Ti2CoCu (Pm)

This crystal was modelled from Zr2CoCu (Pm; itself made from CuZr by substitution) by replacing Zr by Ti.

GPAW relaxed the cell in PBEsol, with GPAW's PBE PAW data sets, plane waves to 650 eV, Gaussian smearing of 0.1 eV. A copy was also relaxed with the machine-learned potential PET-OMat-S.

Computing times, on virtual CPUs of a shared server
Method | k-points | One run
PBEsol (GPAW) | 12×10×8 | 79 s on 6 CPUs
TPSS (VASP) | 12×10×8 | not given
PET-OMat-S | n/a | under 1 s on 1 CPU
One run is the wall time to compute the 4-atom cell from scratch, at fixed geometry with those k-points, plus any analysis of its bands, orbitals and charges, which differs between methods.

The cell's proportions changed by 39% as it relaxed. The relaxed crystal lies within 0.1 Å of the higher symmetry Pmm2. In a test of crystals so near a higher symmetry, about one in twenty had stopped over 1 meV per atom short of its minimum. The density of states is a broadened average over interpolated bands, and can be 20% or more from the value at the Fermi level itself. The properties listed below are for a state with no moment on Co. The Fermi velocity is from interpolated bands, which at times puts it 10 to 20% too low.

Property | Method and value
Formation energy (eV/atom) | PBEsol gives −0.234, PET-OMat-S gives −0.215
Volume per atom (Å³) | PBEsol gives 13.23, PET-OMat-S gives 13.74
Bulk modulus (GPa) | PET-OMat-S gives 141
Density of states at E_F (states/eV per atom) | PBEsol gives 0.94
Highest phonon at Γ (cm⁻¹) | PET-OMat-S gives 291
Mean Fermi velocity (10⁵ m/s) | PBEsol gives 2.3

It has no band gap in PBEsol, and the states at the Fermi level are mainly Ti d and Co d.

At 0 K, local-orbital PBE in the program CP2K finds no imaginary vibration at the zone centre, though PET-OMat-S finds it unstable, with imaginary vibration in a supercell of 64 atoms (down to 35i cm⁻¹).

data_Ti2CoCu
_symmetry_space_group_name_H-M 'Pm'
_symmetry_Int_Tables_number 6
_cell_length_a 2.786
_cell_length_b 4.223
_cell_length_c 4.496
_cell_angle_alpha 90
_cell_angle_beta 90.25
_cell_angle_gamma 90
loop_
_atom_site_label
_atom_site_fract_x
_atom_site_fract_y
_atom_site_fract_z
Co1 0.9991 0 0.3094
Cu1 0.0009 0.5 0.6895
Ti1 0.4971 0.5 0.2209
Ti2 0.503 0 0.7802